Relaxed structures: ZrRuPdGa

One point defect at a time was put into ZrRuPdGa: Ru-on-Ga antisite; Ru-on-Zr antisite; Ru vacancy. The perfect cell has 32 atoms. Its lattice was held, and the atoms relaxed.

ZrRuPdGa (I-4m2), relaxed in r2SCAN+SOC:
{"group": "I-4m2", "cell": {"a": 4.24, "c": 7.041}, "sites": [["Ga", "2b", 0, 0, 0.5], ["Pd", "2d", 0, 0.5, 0.75], ["Ru", "2c", 0, 0.5, 0.25], ["Zr", "2a", 0, 0, 0]]}

A neutral Ru-on-Ga antisite in ZrRuPdGa (I-4m2), 32-atom cell, relaxed in r2SCAN:
{"group": "I-4m2", "cell": {"a": 8.48, "c": 14.081}, "sites": [["Ga", "2b", 0, 0, 0.5], ["Ga", "4f", 0, 0.5, 0.0009], ["Ga", "8h", 0.2493, 0.2507, 0.75], ["Pd", "8i", 0, 0.2467, 0.1361], ["Pd", "8i", 0, 0.2546, 0.6178], ["Ru", "2a", 0, 0, 0], ["Ru", "8i", 0, 0.2433, 0.8652], ["Ru", "8i", 0, 0.2555, 0.3802], ["Zr", "2c", 0, 0.5, 0.25], ["Zr", "2d", 0, 0.5, 0.75], ["Zr", "4e", 0, 0, 0.2625], ["Zr", "8g", 0.2333, 0.2333, 0]]}

A neutral Ru-on-Ga antisite in ZrRuPdGa (I-4m2), 32-atom cell, relaxed in PBEsol:
{"group": "I-4m2", "cell": {"a": 8.396, "c": 14.092}, "sites": [["Ga", "2b", 0, 0, 0.5], ["Ga", "4f", 0, 0.5, 0.001], ["Ga", "8h", 0.2493, 0.2507, 0.75], ["Pd", "8i", 0, 0.2468, 0.1349], ["Pd", "8i", 0, 0.2544, 0.6185], ["Ru", "2a", 0, 0, 0], ["Ru", "8i", 0, 0.2439, 0.8664], ["Ru", "8i", 0, 0.2551, 0.3793], ["Zr", "2c", 0, 0.5, 0.25], ["Zr", "2d", 0, 0.5, 0.75], ["Zr", "4e", 0, 0, 0.2615], ["Zr", "8g", 0.2347, 0.2347, 0]]}

A neutral Ru-on-Ga antisite in ZrRuPdGa (I-4m2), 32-atom cell, relaxed in r2SCAN+SOC:
{"group": "I-4m2", "cell": {"a": 8.48, "c": 14.083}, "sites": [["Ga", "2b", 0, 0, 0.5], ["Ga", "4f", 0, 0.5, 0.0009], ["Ga", "8h", 0.2493, 0.2507, 0.75], ["Pd", "8i", 0, 0.2468, 0.136], ["Pd", "8i", 0, 0.2546, 0.6178], ["Ru", "2a", 0, 0, 0], ["Ru", "8i", 0, 0.2433, 0.8652], ["Ru", "8i", 0, 0.2555, 0.3802], ["Zr", "2c", 0, 0.5, 0.25], ["Zr", "2d", 0, 0.5, 0.75], ["Zr", "4e", 0, 0, 0.2625], ["Zr", "8g", 0.2334, 0.2334, 0]]}

A neutral Ru-on-Zr antisite in ZrRuPdGa (I-4m2), 32-atom cell, relaxed in r2SCAN:
{"group": "I-4m2", "cell": {"a": 8.48, "c": 14.081}, "sites": [["Ga", "2c", 0, 0.5, 0.25], ["Ga", "2d", 0, 0.5, 0.75], ["Ga", "4e", 0, 0, 0.2536], ["Ga", "8g", 0.239, 0.239, 0], ["Pd", "8i", 0, 0.248, 0.8701], ["Pd", "8i", 0, 0.2539, 0.3802], ["Ru", "2a", 0, 0, 0], ["Ru", "8i", 0, 0.2404, 0.1192], ["Ru", "8i", 0, 0.2461, 0.6261], ["Zr", "2b", 0, 0, 0.5], ["Zr", "4f", 0, 0.5, 0.505], ["Zr", "8h", 0.2443, 0.2557, 0.25]]}

A neutral Ru-on-Zr antisite in ZrRuPdGa (I-4m2), 32-atom cell, relaxed in PBEsol:
{"group": "I-4m2", "cell": {"a": 8.396, "c": 14.092}, "sites": [["Ga", "2c", 0, 0.5, 0.25], ["Ga", "2d", 0, 0.5, 0.75], ["Ga", "4e", 0, 0, 0.2536], ["Ga", "8g", 0.2397, 0.2397, 0], ["Pd", "8i", 0, 0.2475, 0.871], ["Pd", "8i", 0, 0.2538, 0.3794], ["Ru", "2a", 0, 0, 0], ["Ru", "8i", 0, 0.2405, 0.1198], ["Ru", "8i", 0, 0.2467, 0.6256], ["Zr", "2b", 0, 0, 0.5], ["Zr", "4f", 0, 0.5, 0.5043], ["Zr", "8h", 0.2451, 0.2549, 0.25]]}

A neutral Ru-on-Zr antisite in ZrRuPdGa (I-4m2), 32-atom cell, relaxed in r2SCAN+SOC:
{"group": "I-4m2", "cell": {"a": 8.48, "c": 14.083}, "sites": [["Ga", "2c", 0, 0.5, 0.25], ["Ga", "2d", 0, 0.5, 0.75], ["Ga", "4e", 0, 0, 0.2535], ["Ga", "8g", 0.2391, 0.2391, 0], ["Pd", "8i", 0, 0.248, 0.8701], ["Pd", "8i", 0, 0.2538, 0.3802], ["Ru", "2a", 0, 0, 0], ["Ru", "8i", 0, 0.2404, 0.1192], ["Ru", "8i", 0, 0.2461, 0.6261], ["Zr", "2b", 0, 0, 0.5], ["Zr", "4f", 0, 0.5, 0.505], ["Zr", "8h", 0.2443, 0.2557, 0.25]]}

A neutral Ru vacancy in ZrRuPdGa (I-4m2), 32-atom cell, relaxed in r2SCAN:
{"group": "I-4m2", "cell": {"a": 8.48, "c": 14.081}, "sites": [["Ga", "8i", 0, 0.252, 0.626], ["Ga", "8i", 0, 0.2562, 0.1261], ["Pd", "2c", 0, 0.5, 0.25], ["Pd", "2d", 0, 0.5, 0.75], ["Pd", "4e", 0, 0, 0.245], ["Pd", "8g", 0.2477, 0.2477, 0.5], ["Ru", "2b", 0, 0, 0.5], ["Ru", "4f", 0, 0.5, 0.002], ["Ru", "8h", 0.2477, 0.2523, 0.75], ["Zr", "8i", 0, 0.246, 0.3738], ["Zr", "8i", 0, 0.2476, 0.8798]]}

A neutral Ru vacancy in ZrRuPdGa (I-4m2), 32-atom cell, relaxed in PBEsol:
{"group": "I-4m2", "cell": {"a": 8.396, "c": 14.092}, "sites": [["Ga", "8i", 0, 0.2523, 0.6264], ["Ga", "8i", 0, 0.2558, 0.1258], ["Pd", "2c", 0, 0.5, 0.25], ["Pd", "2d", 0, 0.5, 0.75], ["Pd", "4e", 0, 0, 0.2449], ["Pd", "8g", 0.2471, 0.2471, 0.5], ["Ru", "2b", 0, 0, 0.5], ["Ru", "4f", 0, 0.5, 0.002], ["Ru", "8h", 0.2475, 0.2525, 0.75], ["Zr", "8i", 0, 0.2458, 0.3735], ["Zr", "8i", 0, 0.2472, 0.8801]]}

A neutral Ru vacancy in ZrRuPdGa (I-4m2), 32-atom cell, relaxed in r2SCAN+SOC:
{"group": "I-4m2", "cell": {"a": 8.48, "c": 14.083}, "sites": [["Ga", "8i", 0, 0.252, 0.6259], ["Ga", "8i", 0, 0.2562, 0.1261], ["Pd", "2c", 0, 0.5, 0.25], ["Pd", "2d", 0, 0.5, 0.75], ["Pd", "4e", 0, 0, 0.245], ["Pd", "8g", 0.2476, 0.2476, 0.5], ["Ru", "2b", 0, 0, 0.5], ["Ru", "4f", 0, 0.5, 0.002], ["Ru", "8h", 0.2477, 0.2523, 0.75], ["Zr", "8i", 0, 0.246, 0.3738], ["Zr", "8i", 0, 0.2476, 0.8798]]}
